Relaxed structures from a DFT study of interstitial Ru in ZrO2 (Pca21)

They can include metastable forms and reference structures, such as a clean host or a free molecule. Learned potentials proposed many of the starting structures, and made any amorphous part.

A periodic cell (O128RuZr64, charge +2), relaxed in r2SCAN:
193
Lattice="0 10.1442 10.1948 0 10.1442 -10.1948 -10.5722 10.1442 0" pbc="T T T"
O -1.101 10.272 -8.882
O -3.847 15.026 -8.916
O -6.482 15.411 -8.918
O -1.924 13.004 -8.401
O -7.155 18.07 -8.374
Zr -5.433 14.029 -7.653
Zr -0.21 8.881 -7.555
Zr -2.793 11.342 -7.622
Zr -8.065 16.389 -7.647
O -4.059 15.035 -6.368
O -6.706 15.408 -6.365
O -9.399 20.145 -6.403
O -1.467 10.31 -6.33
O -8.674 17.442 -5.877
O -3.364 17.428 -5.85
O -0.741 7.922 -5.814
O -3.364 12.336 -5.819
O -5.987 13.032 -5.826
O -0.74 13.02 -5.84
O -5.995 18.08 -5.822
O -8.71 22.527 -5.691
Zr -2.522 8.946 -5.074
Zr -5.131 11.332 -5.098
Zr -7.755 14.021 -5.103
Zr -2.484 14.038 -5.102
Zr -10.397 16.369 -5.09
Zr -5.116 16.389 -5.097
Zr -7.765 19.089 -5.098
Zr -10.477 21.484 -5.061
O -1.197 5.252 -3.81
O -3.874 9.957 -3.812
O -6.509 10.325 -3.817
O -1.234 10.313 -3.806
O -9.132 15.033 -3.819
O -3.87 15.013 -3.812
O -6.493 15.392 -3.821
O -1.226 15.399 -3.819
O -9.151 20.1 -3.847
O -3.858 20.101 -3.811
O -6.498 20.478 -3.834
O -9.15 25.165 -3.82
O -1.919 7.95 -3.265
O -4.563 12.329 -3.261
O -7.192 13.006 -3.293
O -1.91 13.006 -3.307
O -9.838 17.419 -3.302
O -4.569 17.404 -3.278
O -7.204 18.103 -3.298
O -1.936 18.094 -3.274
O -7.204 23.175 -3.289
O -9.887 22.449 -3.224
Zr -5.444 8.944 -2.557
Zr -0.135 8.969 -2.561
Zr -8.139 11.311 -2.646
Zr -2.773 11.317 -2.576
Zr -5.438 14.022 -2.572
Zr -8.084 16.428 -2.568
Zr -2.807 16.398 -2.559
Zr -5.428 19.12 -2.556
Zr -8.078 21.473 -2.568
Zr -0.149 3.886 -2.548
Zr -2.786 6.258 -2.545
Zr -0.154 14.026 -2.547
O -1.415 5.261 -1.269
O -4.015 9.921 -1.264
O -6.841 10.27 -1.287
O -1.39 10.346 -1.267
O -4.075 15.009 -1.261
O -9.367 15.097 -1.28
O -6.681 15.412 -1.293
O -1.414 15.418 -1.276
O -9.324 20.098 -1.285
O -4.057 20.097 -1.264
O -6.69 20.484 -1.285
O -9.342 25.17 -1.277
O -8.714 12.537 -0.891
O -5.984 7.915 -0.766
O -3.254 12.389 -0.79
O -8.656 27.533 -0.803
O -0.705 2.884 -0.738
O -3.324 7.251 -0.724
O -0.667 7.967 -0.744
O -6.042 12.923 -0.657
O -0.666 13.061 -0.708
O -8.606 17.408 -0.725
O -3.332 17.402 -0.728
O -5.975 18.102 -0.738
O -0.711 18.094 -0.74
O -8.6 22.478 -0.734
O -3.349 22.492 -0.743
O -5.976 23.179 -0.722
Zr -2.477 3.889 -0.01
Zr -5.094 6.233 -0.012
Zr -7.739 8.787 0.027
Zr -2.416 8.938 -0.002
Zr -10.448 11.348 0.022
Zr -2.436 14.075 0
Zr -7.806 14.233 -0.021
Zr -10.418 16.429 0.007
Zr -5.093 16.425 -0.011
Zr -7.743 19.118 -0.012
Zr -2.463 19.099 0.006
Zr -10.375 21.483 -0.013
Zr -5.1 21.479 -0.004
Zr -7.755 24.177 -0.007
Zr -10.407 26.542 -0.031
Zr -4.805 11.324 0.068
Ru -7.335 11.578 0.234
O -6.195 10.225 1.218
O -8.768 10.263 1.154
O -1.211 5.256 1.277
O -3.657 9.991 1.329
O -1.119 10.335 1.297
O -3.84 15.041 1.284
O -9.147 15.073 1.287
O -6.491 15.422 1.272
O -1.186 15.435 1.287
O -9.095 20.119 1.269
O -3.801 20.12 1.289
O -6.464 20.478 1.273
O -9.133 25.219 1.276
O -9.76 27.698 1.701
O -4.526 7.277 1.784
O -1.873 7.926 1.803
O -4.485 12.38 1.84
O -7.255 13.019 1.754
O -1.891 13.045 1.801
O -9.83 17.425 1.817
O -4.554 17.414 1.814
O -7.198 18.112 1.825
O -1.926 18.076 1.838
O -9.822 22.503 1.813
O -4.564 22.479 1.83
O -7.203 23.185 1.823
O -9.88 12.37 1.858
Zr -2.784 6.256 2.537
Zr -0.122 8.962 2.547
Zr -0.137 14.035 2.538
Zr -5.415 14.06 2.536
Zr -5.423 19.114 2.539
Zr -8.063 21.48 2.537
Zr -0.169 3.907 2.555
Zr -5.361 8.924 2.592
Zr -2.702 11.367 2.607
Zr -8.077 16.442 2.565
Zr -2.796 16.388 2.556
Zr -8.124 11.431 2.797
O -1.425 5.263 3.831
O -4.051 9.98 3.848
O -6.716 10.295 3.818
O -9.342 15.031 3.831
O -4.069 15.012 3.829
O -6.684 15.402 3.815
O -1.413 15.398 3.838
O -9.329 20.102 3.816
O -4.08 20.1 3.841
O -6.695 20.48 3.825
O -9.339 25.179 3.825
O -1.4 10.312 3.851
O -6.07 12.96 4.264
O -0.725 12.999 4.329
O -0.703 7.949 4.376
O -3.35 12.348 4.403
O -8.631 17.401 4.377
O -3.356 17.393 4.369
O -5.99 18.091 4.353
O -8.631 22.474 4.373
Zr -2.47 8.949 5.112
Zr -5.114 11.333 5.096
Zr -2.468 14.037 5.112
Zr -7.744 14.086 5.113
Zr -10.419 16.403 5.101
Zr -5.114 16.407 5.091
Zr -7.746 19.1 5.076
Zr -10.41 21.462 5.072
O -9.156 20.078 6.349
O -1.212 10.336 6.393
O -3.85 15.043 6.377
O -6.491 15.398 6.365
O -4.572 12.34 6.904
O -1.921 13.035 6.926
O -9.861 17.404 6.915
O -4.559 17.428 6.905
O -7.198 18.082 6.892
O -9.866 22.489 6.861
Zr -2.795 11.328 7.644
Zr -8.082 16.387 7.613
Zr -0.158 8.962 7.654
Zr -5.435 14.027 7.652
O -4.054 15.028 8.92
O -6.704 15.4 8.914
O -9.422 20.172 8.915
O -1.45 10.345 8.959

A periodic cell (O128RuZr64, charge +4, atomic moments summing to 1.9 μB), relaxed in r2SCAN:
193
Lattice="0 10.1442 10.1948 0 10.1442 -10.1948 -10.5722 10.1442 0" pbc="T T T"
O -1.065 10.239 -8.855
O -3.84 15.024 -8.911
O -6.476 15.402 -8.903
O -1.895 12.955 -8.448
O -7.088 18.03 -8.309
Zr -2.796 11.338 -7.605
Zr -5.431 14.013 -7.642
Zr -8.055 16.347 -7.613
Zr -0.207 8.856 -7.519
O -4.067 15.034 -6.36
O -9.392 20.188 -6.431
O -1.477 10.282 -6.314
O -6.717 15.394 -6.35
O -0.773 12.99 -5.862
O -3.386 17.444 -5.883
O -8.722 17.457 -5.922
O -0.764 7.891 -5.815
O -3.385 12.33 -5.83
O -6.002 13.016 -5.819
O -5.996 18.064 -5.813
O -8.77 22.541 -5.578
Zr -2.548 8.93 -5.059
Zr -5.14 11.319 -5.089
Zr -7.76 13.999 -5.089
Zr -2.494 14.027 -5.095
Zr -10.412 16.35 -5.073
Zr -5.118 16.381 -5.087
Zr -7.774 19.063 -5.097
Zr -10.531 21.471 -5.035
O -9.171 20.084 -3.859
O -1.212 5.247 -3.807
O -3.895 9.942 -3.796
O -6.528 10.322 -3.777
O -1.258 10.288 -3.791
O -9.139 15.032 -3.817
O -3.874 15.007 -3.803
O -6.497 15.381 -3.819
O -1.238 15.382 -3.812
O -3.879 20.1 -3.808
O -6.52 20.471 -3.845
O -9.166 25.152 -3.806
O -1.922 7.933 -3.265
O -4.562 12.326 -3.268
O -7.202 13.004 -3.274
O -1.905 12.975 -3.327
O -9.838 17.416 -3.307
O -4.566 17.404 -3.283
O -7.208 18.09 -3.315
O -1.941 18.084 -3.282
O -7.198 23.162 -3.305
O -9.917 22.417 -3.184
Zr -8.183 11.303 -2.704
Zr -0.174 3.893 -2.555
Zr -0.141 8.96 -2.55
Zr -2.779 11.302 -2.579
Zr -5.423 14.021 -2.585
Zr -8.091 16.432 -2.581
Zr -2.81 16.397 -2.556
Zr -5.438 19.119 -2.555
Zr -8.094 21.463 -2.57
Zr -2.797 6.256 -2.535
Zr -5.464 8.917 -2.531
Zr -0.163 14.011 -2.532
O -1.423 5.258 -1.263
O -1.404 10.333 -1.251
O -4.077 15.003 -1.25
O -9.361 15.069 -1.279
O -6.662 15.424 -1.303
O -1.411 15.424 -1.27
O -9.326 20.081 -1.281
O -4.077 20.095 -1.258
O -6.702 20.477 -1.287
O -9.347 25.166 -1.267
O -4.044 9.932 -1.24
O -6.957 10.28 -1.239
O -1.492 20.495 -1.207
O -8.691 27.547 -0.869
O -3.23 12.409 -0.809
O -8.644 12.497 -0.814
O -0.733 18.087 -0.755
O -3.371 22.508 -0.769
O -0.683 2.886 -0.749
O -3.356 7.272 -0.743
O -6.048 7.93 -0.73
O -0.674 7.952 -0.743
O -6.034 12.873 -0.67
O -0.667 13.064 -0.695
O -8.607 17.383 -0.727
O -3.341 17.4 -0.73
O -5.982 18.093 -0.748
O -8.601 22.475 -0.739
O -5.99 23.175 -0.717
Zr -7.807 14.308 -0.062
Zr -2.483 3.882 -0.008
Zr -5.1 6.227 -0.003
Zr -2.413 8.921 0.014
Zr -2.421 14.095 0.006
Zr -10.424 16.426 0.02
Zr -5.078 16.442 -0.006
Zr -7.745 19.109 -0.014
Zr -2.469 19.094 0.015
Zr -10.375 21.48 -0.015
Zr -5.109 21.474 0.001
Zr -7.764 24.169 0.004
Zr -10.409 26.546 -0.046
Zr -10.485 11.364 0.058
Zr -4.697 11.355 0.109
Zr -7.807 8.656 0.18
Ru -7.288 11.517 0.199
O -8.654 10.382 1.115
O -6.146 10.208 1.168
O -1.206 5.238 1.282
O -1.102 10.343 1.32
O -3.826 15.047 1.297
O -9.12 15.064 1.292
O -6.488 15.355 1.27
O -1.168 15.45 1.3
O -9.09 20.113 1.271
O -3.791 20.121 1.302
O -6.465 20.468 1.279
O -9.139 25.259 1.286
O -3.613 10.011 1.363
O -7.249 12.873 1.59
O -9.622 27.867 1.556
O -4.498 7.29 1.758
O -1.857 7.905 1.783
O -1.889 13.05 1.79
O -9.82 17.413 1.813
O -4.544 17.416 1.813
O -1.889 18.046 1.831
O -7.183 18.078 1.807
O -9.807 22.512 1.798
O -4.556 22.479 1.823
O -7.208 23.182 1.832
O -9.838 12.373 1.918
O -4.458 12.397 1.856
Zr -2.778 6.247 2.543
Zr -0.12 8.951 2.545
Zr -0.142 14.02 2.536
Zr -5.388 14.074 2.55
Zr -5.427 19.112 2.543
Zr -8.066 21.471 2.546
Zr -0.178 3.895 2.565
Zr -5.315 8.907 2.616
Zr -8.081 16.445 2.582
Zr -2.79 16.39 2.568
Zr -2.661 11.387 2.654
Zr -8.088 11.529 2.987
O -1.435 5.245 3.839
O -6.722 10.237 3.794
O -9.343 15.009 3.84
O -4.09 14.996 3.843
O -6.675 15.378 3.822
O -1.423 15.376 3.848
O -9.34 20.09 3.818
O -6.706 20.467 3.843
O -9.351 25.167 3.835
O -4.054 9.994 3.869
O -1.408 10.28 3.873
O -4.091 20.086 3.855
O -6.256 12.83 4.092
O -0.776 12.947 4.289
O -6.008 18.076 4.34
O -0.719 7.925 4.362
O -3.416 12.377 4.398
O -8.64 17.386 4.376
O -3.369 17.378 4.373
O -8.65 22.46 4.387
Zr -2.478 8.928 5.129
Zr -5.131 11.319 5.104
Zr -2.483 14.035 5.13
Zr -10.44 16.395 5.11
Zr -5.125 16.416 5.102
Zr -7.756 19.083 5.079
Zr -10.428 21.442 5.067
Zr -7.754 14.118 5.151
O -9.177 20.059 6.339
O -1.22 10.336 6.411
O -3.859 15.049 6.385
O -6.496 15.385 6.371
O -4.584 12.351 6.871
O -1.924 13.025 6.92
O -9.869 17.404 6.898
O -4.574 17.433 6.91
O -7.193 18.068 6.88
O -9.866 22.505 6.854
Zr -2.808 11.317 7.648
Zr -8.095 16.381 7.607
Zr -0.169 8.956 7.669
Zr -5.438 14.016 7.677
O -4.063 15.034 8.932
O -6.719 15.4 8.924
O -9.497 20.242 8.908

A periodic cell (O128RuZr64), relaxed in r2SCAN:
193
Lattice="0 10.1442 10.1948 0 10.1442 -10.1948 -10.5722 10.1442 0" pbc="T T T"
O -1.256 10.35 -8.922
O -3.864 15.039 -8.922
O -6.502 15.412 -8.927
O -9.288 19.888 -8.808
O -1.957 13.049 -8.347
O -7.215 18.082 -8.336
Zr -5.445 14.039 -7.662
Zr -0.224 8.919 -7.625
Zr -2.807 11.327 -7.65
Zr -8.101 16.387 -7.64
O -1.446 10.317 -6.357
O -4.064 15.03 -6.374
O -6.705 15.4 -6.373
O -9.395 20.083 -6.307
O -0.73 7.927 -5.782
O -3.349 12.33 -5.815
O -5.986 13.026 -5.842
O -0.718 13.03 -5.821
O -8.629 17.391 -5.797
O -3.354 17.416 -5.837
O -5.986 18.096 -5.803
O -8.669 22.49 -5.799
Zr -2.496 8.946 -5.091
Zr -5.122 11.332 -5.103
Zr -7.756 14.03 -5.106
Zr -2.481 14.031 -5.105
Zr -10.406 16.381 -5.094
Zr -5.12 16.391 -5.102
Zr -7.773 19.099 -5.081
Zr -10.425 21.486 -5.078
O -1.193 5.246 -3.799
O -3.866 9.952 -3.821
O -6.501 10.32 -3.83
O -1.219 10.326 -3.817
O -9.132 15.021 -3.805
O -3.853 15.037 -3.828
O -6.504 15.412 -3.83
O -1.217 15.408 -3.82
O -9.14 20.113 -3.799
O -3.858 20.107 -3.814
O -6.495 20.486 -3.814
O -9.142 25.178 -3.818
O -1.935 7.96 -3.25
O -4.548 12.337 -3.28
O -7.176 13.006 -3.317
O -1.908 13.025 -3.288
O -9.857 17.425 -3.286
O -4.574 17.412 -3.276
O -7.213 18.124 -3.257
O -1.935 18.111 -3.273
O -9.862 22.48 -3.254
O -7.213 23.175 -3.286
Zr -8.134 11.331 -2.655
Zr -0.145 8.976 -2.555
Zr -2.775 11.319 -2.588
Zr -5.426 14.035 -2.565
Zr -8.099 16.434 -2.575
Zr -2.797 16.407 -2.562
Zr -0.138 3.866 -2.515
Zr -2.794 6.255 -2.544
Zr -5.458 8.944 -2.543
Zr -0.146 14.046 -2.55
Zr -5.433 19.118 -2.55
Zr -8.079 21.481 -2.548
O -1.432 5.258 -1.257
O -4.02 9.934 -1.277
O -6.785 10.341 -1.295
O -1.398 10.351 -1.273
O -9.38 15.136 -1.277
O -4.032 15.057 -1.287
O -1.403 15.433 -1.275
O -6.683 15.484 -1.303
O -9.343 20.112 -1.267
O -4.064 20.118 -1.272
O -6.701 20.492 -1.272
O -9.341 25.186 -1.27
O -8.742 12.605 -0.993
O -3.249 12.365 -0.774
O -0.718 2.87 -0.698
O -3.343 7.262 -0.719
O -6.009 7.96 -0.733
O -0.693 7.973 -0.733
O -5.87 13.127 -0.728
O -0.669 13.066 -0.714
O -8.625 17.43 -0.712
O -3.345 17.424 -0.736
O -5.971 18.133 -0.705
O -0.71 18.114 -0.712
O -8.62 22.483 -0.721
O -3.357 22.487 -0.73
O -5.989 23.183 -0.734
O -8.67 27.575 -0.74
Zr -2.482 3.883 0.003
Zr -5.125 6.264 -0.013
Zr -2.447 8.957 -0.009
Zr -4.877 11.358 0.033
Zr -2.45 14.079 -0.013
Zr -7.787 14.238 -0.028
Zr -10.433 16.434 0.012
Zr -5.094 16.429 -0.018
Zr -7.759 19.122 -0.005
Zr -2.483 19.132 -0.012
Zr -10.398 21.489 -0.005
Zr -5.125 21.483 -0.006
Zr -7.761 24.187 -0.011
Zr -10.404 26.558 0.004
Zr -7.804 8.96 0.062
Zr -10.352 11.318 0.051
Ru -7.349 11.687 0.181
O -1.219 5.263 1.285
O -3.757 9.973 1.311
O -6.382 10.282 1.283
O -1.177 10.335 1.284
O -3.866 15.03 1.272
O -9.166 15.056 1.287
O -6.509 15.445 1.276
O -1.229 15.408 1.276
O -9.131 20.113 1.272
O -3.872 20.102 1.276
O -6.497 20.49 1.277
O -9.144 25.155 1.274
O -4.565 7.274 1.814
O -1.908 7.938 1.806
O -4.525 12.36 1.845
O -7.282 13.009 1.787
O -1.918 13.03 1.8
O -9.854 17.42 1.83
O -4.579 17.402 1.827
O -7.225 18.12 1.839
O -1.957 18.09 1.817
O -9.854 22.479 1.835
O -4.574 22.483 1.818
O -7.212 23.178 1.814
O -9.919 12.302 1.868
O -9.902 27.468 1.881
Zr -2.799 6.254 2.538
Zr -0.149 8.965 2.541
Zr -5.453 14.048 2.534
Zr -0.157 14.036 2.535
Zr -2.812 16.392 2.549
Zr -5.442 19.113 2.534
Zr -8.077 21.479 2.538
Zr -0.173 3.892 2.557
Zr -5.419 8.937 2.587
Zr -8.192 11.237 2.611
Zr -2.748 11.35 2.586
Zr -8.094 16.431 2.563
O -1.427 5.261 3.828
O -4.067 9.97 3.84
O -6.725 10.31 3.841
O -1.417 10.312 3.831
O -9.359 15.034 3.831
O -4.08 15.016 3.819
O -6.715 15.393 3.814
O -1.428 15.395 3.833
O -9.341 20.094 3.81
O -4.076 20.1 3.827
O -6.702 20.475 3.82
O -9.353 25.151 3.837
O -6.007 13.017 4.332
O -0.729 13.004 4.334
O -0.707 7.953 4.372
O -3.341 12.334 4.401
O -8.636 17.403 4.38
O -3.359 17.395 4.374
O -5.996 18.086 4.358
O -8.625 22.466 4.371
Zr -2.481 8.954 5.105
Zr -5.131 11.336 5.095
Zr -7.771 14.034 5.092
Zr -2.47 14.033 5.11
Zr -10.416 16.405 5.1
Zr -5.127 16.397 5.091
Zr -7.751 19.103 5.075
Zr -10.415 21.464 5.057
O -9.16 20.083 6.344
O -1.216 10.341 6.369
O -3.851 15.044 6.372
O -6.499 15.403 6.367
O -9.878 22.49 6.83
O -4.574 12.348 6.911
O -1.925 13.038 6.938
O -9.87 17.41 6.923
O -4.577 17.419 6.92
O -7.214 18.092 6.9
Zr -0.165 8.973 7.647
Zr -2.796 11.332 7.643
Zr -5.442 14.04 7.64
Zr -8.098 16.412 7.644
O -1.431 10.333 8.919
O -4.071 15.038 8.919
O -6.709 15.417 8.916
O -9.38 20.152 8.902

A periodic cell (O128RuZr64, charge -2), relaxed in r2SCAN:
193
Lattice="0 10.1442 10.1948 0 10.1442 -10.1948 -10.5722 10.1442 0" pbc="T T T"
O -1.261 10.343 -8.94
O -3.885 15.035 -8.91
O -6.515 15.414 -8.926
O -9.276 19.889 -8.847
O -7.22 18.103 -8.362
O -1.994 13.074 -8.31
Zr -0.197 8.945 -7.65
Zr -2.803 11.319 -7.673
Zr -5.454 14.036 -7.669
Zr -8.106 16.403 -7.649
O -1.428 10.327 -6.374
O -4.083 15.032 -6.371
O -6.721 15.398 -6.374
O -9.357 20.11 -6.355
O -5.983 13.026 -5.856
O -0.705 7.938 -5.787
O -3.339 12.328 -5.816
O -0.713 13.057 -5.77
O -8.629 17.405 -5.817
O -3.359 17.401 -5.826
O -5.991 18.115 -5.841
O -8.642 22.473 -5.734
Zr -2.474 8.951 -5.108
Zr -5.123 11.333 -5.121
Zr -7.767 14.014 -5.105
Zr -2.495 14.03 -5.098
Zr -10.403 16.38 -5.072
Zr -5.141 16.402 -5.111
Zr -7.773 19.127 -5.133
Zr -10.403 21.483 -5.11
O -6.489 10.295 -3.901
O -1.158 5.211 -3.784
O -3.856 9.943 -3.838
O -1.217 10.328 -3.833
O -9.098 15.018 -3.784
O -3.866 15.034 -3.827
O -6.5 15.402 -3.832
O -1.219 15.402 -3.819
O -9.147 20.1 -3.828
O -3.87 20.088 -3.835
O -6.509 20.481 -3.845
O -9.133 25.16 -3.823
O -7.157 12.972 -3.355
O -1.928 7.943 -3.268
O -4.556 12.321 -3.275
O -1.934 13.035 -3.267
O -9.853 17.417 -3.278
O -4.59 17.402 -3.28
O -7.221 18.111 -3.288
O -1.956 18.087 -3.307
O -7.231 23.18 -3.26
O -9.887 22.455 -3.235
Zr -5.439 8.941 -2.586
Zr -0.147 8.969 -2.574
Zr -8.139 11.299 -2.642
Zr -2.782 11.316 -2.589
Zr -5.458 14.03 -2.566
Zr -0.152 14.036 -2.56
Zr -2.807 16.398 -2.562
Zr -5.455 19.107 -2.57
Zr -8.091 21.479 -2.57
Zr -2.773 6.225 -2.543
Zr -8.083 16.413 -2.537
Zr -0.069 3.785 -2.439
O -6.668 10.193 -1.415
O -4.007 9.926 -1.292
O -1.398 10.345 -1.291
O -4.043 15.028 -1.285
O -6.688 15.428 -1.29
O -1.416 15.414 -1.28
O -9.346 20.105 -1.291
O -4.074 20.095 -1.286
O -6.707 20.483 -1.297
O -9.352 25.161 -1.272
O -1.437 5.241 -1.246
O -8.912 12.682 -1.204
O -9.398 15.174 -1.247
O -3.273 12.337 -0.75
O -3.332 7.244 -0.712
O -6 7.917 -0.74
O -0.707 7.977 -0.741
O -5.898 13.087 -0.717
O -0.685 13.053 -0.718
O -8.635 17.444 -0.705
O -3.359 17.41 -0.746
O -5.991 18.111 -0.726
O -0.729 18.079 -0.742
O -8.624 22.468 -0.723
O -3.358 22.466 -0.725
O -5.992 23.173 -0.73
O -8.666 27.534 -0.742
O -0.753 2.875 -0.634
Ru -7.551 11.708 -0.095
Zr -2.497 3.875 0.008
Zr -5.132 6.256 -0.016
Zr -7.812 8.969 -0.011
Zr -2.468 8.958 -0.028
Zr -4.969 11.344 -0.004
Zr -2.465 14.061 -0.016
Zr -10.45 16.433 0.015
Zr -5.112 16.404 -0.03
Zr -7.764 19.121 -0.016
Zr -2.473 19.123 -0.026
Zr -10.407 21.478 -0.029
Zr -5.122 21.472 -0.025
Zr -7.768 24.18 -0.018
Zr -10.408 26.55 -0.008
Zr -10.264 11.322 0.056
Zr -7.8 14.154 0.134
O -6.523 10.386 1.204
O -9.154 20.108 1.243
O -6.501 20.481 1.25
O -1.255 5.283 1.293
O -3.838 9.957 1.283
O -1.217 10.339 1.255
O -9.228 15.05 1.324
O -3.865 15.034 1.268
O -1.23 15.397 1.274
O -6.511 15.476 1.289
O -3.876 20.094 1.259
O -9.144 25.149 1.278
O -4.584 7.282 1.827
O -1.932 7.951 1.806
O -4.583 12.338 1.844
O -1.943 13.03 1.805
O -9.859 17.424 1.834
O -4.576 17.402 1.816
O -7.235 18.128 1.848
O -1.945 18.086 1.807
O -9.873 22.476 1.807
O -4.585 22.474 1.811
O -7.217 23.173 1.799
O -9.902 27.471 1.863
O -9.993 12.281 1.979
O -7.288 13.272 2.216
Zr -2.825 6.261 2.536
Zr -5.469 8.981 2.529
Zr -0.167 8.965 2.519
Zr -8.16 11.381 2.515
Zr -0.159 14.035 2.534
Zr -2.804 16.393 2.545
Zr -5.437 19.108 2.523
Zr -8.085 21.472 2.504
Zr -0.211 3.909 2.58
Zr -2.788 11.344 2.555
Zr -5.441 14.063 2.59
Zr -8.093 16.422 2.573
O -1.444 5.269 3.836
O -4.069 9.957 3.812
O -1.43 10.308 3.791
O -6.704 10.356 3.788
O -9.36 15.042 3.841
O -4.038 15.038 3.845
O -1.417 15.402 3.84
O -9.336 20.085 3.77
O -4.064 20.107 3.808
O -6.7 20.485 3.779
O -9.361 25.159 3.844
O -6.675 15.478 3.857
O -0.729 12.997 4.306
O -8.626 22.471 4.307
O -0.706 7.956 4.361
O -3.323 12.32 4.393
O -8.637 17.403 4.379
O -3.346 17.412 4.362
O -5.964 18.111 4.362
O -5.917 13.085 4.482
Zr -10.413 21.449 5.014
Zr -2.493 8.955 5.073
Zr -5.119 11.328 5.09
Zr -7.743 14.038 5.063
Zr -2.437 14.024 5.125
Zr -10.415 16.404 5.104
Zr -5.108 16.404 5.109
Zr -7.74 19.106 5.05
O -1.234 10.33 6.326
O -9.177 20.046 6.306
O -3.829 15.01 6.382
O -6.487 15.394 6.382
O -9.881 22.482 6.715
O -4.577 12.315 6.937
O -9.875 17.38 6.925
O -4.555 17.369 6.933
O -7.204 18.063 6.867
O -1.906 13.014 6.962
Zr -0.185 8.961 7.603
Zr -2.795 11.314 7.636
Zr -5.444 14.022 7.632
Zr -8.088 16.397 7.635
O -9.399 20.052 8.847
O -1.44 10.3 8.881
O -4.074 15.021 8.922
O -6.714 15.394 8.917
